Relaxed structures: K4Na2PSb

In K4Na2PSb, every Sb atom was replaced by As or Bi. Each began in the structure of K4Na2PSb, and the atoms and the lattice relaxed within its symmetry.

K4Na2PSb (P-6m2), relaxed in PBEsol (our DFT code):
{"group": "P-6m2", "cell": {"a": 5.397, "c": 10.545}, "sites": [["K", "2g", 0, 0, 0.1744], ["K", "2i", "2/3", "1/3", 0.3431], ["Na", "1c", "1/3", "2/3", 0], ["Na", "1d", "1/3", "2/3", 0.5], ["P", "1b", 0, 0, 0.5], ["Sb", "1e", "2/3", "1/3", 0]]}

K4Na2PSb (P-6m2), relaxed in r2SCAN (our DFT code):
{"group": "P-6m2", "cell": {"a": 5.428, "c": 10.645}, "sites": [["K", "2g", 0, 0, 0.1742], ["K", "2i", "2/3", "1/3", 0.3439], ["Na", "1c", "1/3", "2/3", 0], ["Na", "1d", "1/3", "2/3", 0.5], ["P", "1b", 0, 0, 0.5], ["Sb", "1e", "2/3", "1/3", 0]]}

K4Na2PSb (P-6m2), relaxed in WC (GPAW):
{"group": "P-6m2", "cell": {"a": 5.404, "c": 10.548}, "sites": [["K", "2g", 0, 0, 0.1744], ["K", "2i", "2/3", "1/3", 0.3429], ["Na", "1c", "1/3", "2/3", 0], ["Na", "1d", "1/3", "2/3", 0.5], ["P", "1b", 0, 0, 0.5], ["Sb", "1e", "2/3", "1/3", 0]]}

K4Na2PSb (P-6m2), relaxed in HISS (our DFT code):
{"group": "P-6m2", "cell": {"a": 5.432, "c": 10.666}, "sites": [["K", "2g", 0, 0, 0.1739], ["K", "2i", "2/3", "1/3", 0.3443], ["Na", "1c", "1/3", "2/3", 0], ["Na", "1d", "1/3", "2/3", 0.5], ["P", "1b", 0, 0, 0.5], ["Sb", "1e", "2/3", "1/3", 0]]}

K4Na2PAs (P-6m2), relaxed in HISS (our DFT code):
{"group": "P-6m2", "cell": {"a": 5.271, "c": 10.441}, "sites": [["As", "1e", "2/3", "1/3", 0], ["K", "2g", 0, 0, 0.1666], ["K", "2i", "2/3", "1/3", 0.3391], ["Na", "1c", "1/3", "2/3", 0], ["Na", "1d", "1/3", "2/3", 0.5], ["P", "1b", 0, 0, 0.5]]}

K4Na2PBi (P-6m2), relaxed in HSE06 (our DFT code):
{"group": "P-6m2", "cell": {"a": 5.488, "c": 10.773}, "sites": [["Bi", "1e", "2/3", "1/3", 0], ["K", "2g", 0, 0, 0.1767], ["K", "2i", "2/3", "1/3", 0.3456], ["Na", "1c", "1/3", "2/3", 0], ["Na", "1d", "1/3", "2/3", 0.5], ["P", "1b", 0, 0, 0.5]]}

K4Na2PBi (P-6m2), relaxed in WC (GPAW):
{"group": "P-6m2", "cell": {"a": 5.461, "c": 10.648}, "sites": [["Bi", "1e", "2/3", "1/3", 0], ["K", "2g", 0, 0, 0.1775], ["K", "2i", "2/3", "1/3", 0.3448], ["Na", "1c", "1/3", "2/3", 0], ["Na", "1d", "1/3", "2/3", 0.5], ["P", "1b", 0, 0, 0.5]]}

K4Na2PBi (P-6m2), relaxed in HISS (our DFT code):
{"group": "P-6m2", "cell": {"a": 5.484, "c": 10.752}, "sites": [["Bi", "1e", "2/3", "1/3", 0], ["K", "2g", 0, 0, 0.1768], ["K", "2i", "2/3", "1/3", 0.346], ["Na", "1c", "1/3", "2/3", 0], ["Na", "1d", "1/3", "2/3", 0.5], ["P", "1b", 0, 0, 0.5]]}

K4Na2PAs (P-6m2), held on the lattice of K4Na2PSb, relaxed in HSE06 (our DFT code):
{"group": "P-6m2", "cell": {"a": 5.434, "c": 10.685}, "sites": [["As", "1e", "2/3", "1/3", 0], ["K", "2g", 0, 0, 0.1659], ["K", "2i", "2/3", "1/3", 0.3394], ["Na", "1c", "1/3", "2/3", 0], ["Na", "1d", "1/3", "2/3", 0.5], ["P", "1b", 0, 0, 0.5]]}

K4Na2PAs (P-6m2), held on the lattice of K4Na2PSb, relaxed in PBEsol (our DFT code):
{"group": "P-6m2", "cell": {"a": 5.397, "c": 10.545}, "sites": [["As", "1e", "2/3", "1/3", 0], ["K", "2g", 0, 0, 0.1668], ["K", "2i", "2/3", "1/3", 0.3384], ["Na", "1c", "1/3", "2/3", 0], ["Na", "1d", "1/3", "2/3", 0.5], ["P", "1b", 0, 0, 0.5]]}

K4Na2PAs (P-6m2), held on the lattice of K4Na2PSb, relaxed in r2SCAN (our DFT code):
{"group": "P-6m2", "cell": {"a": 5.427, "c": 10.647}, "sites": [["As", "1e", "2/3", "1/3", 0], ["K", "2g", 0, 0, 0.1659], ["K", "2i", "2/3", "1/3", 0.3391], ["Na", "1c", "1/3", "2/3", 0], ["Na", "1d", "1/3", "2/3", 0.5], ["P", "1b", 0, 0, 0.5]]}

K4Na2PAs (P-6m2), held on the lattice of K4Na2PSb, relaxed in WC (GPAW):
{"group": "P-6m2", "cell": {"a": 5.404, "c": 10.548}, "sites": [["As", "1e", "2/3", "1/3", 0], ["K", "2g", 0, 0, 0.167], ["K", "2i", "2/3", "1/3", 0.3382], ["Na", "1c", "1/3", "2/3", 0], ["Na", "1d", "1/3", "2/3", 0.5], ["P", "1b", 0, 0, 0.5]]}

K4Na2PAs (P-6m2), held on the lattice of K4Na2PSb, relaxed in HISS (our DFT code):
{"group": "P-6m2", "cell": {"a": 5.432, "c": 10.665}, "sites": [["As", "1e", "2/3", "1/3", 0], ["K", "2g", 0, 0, 0.1658], ["K", "2i", "2/3", "1/3", 0.3397], ["Na", "1c", "1/3", "2/3", 0], ["Na", "1d", "1/3", "2/3", 0.5], ["P", "1b", 0, 0, 0.5]]}
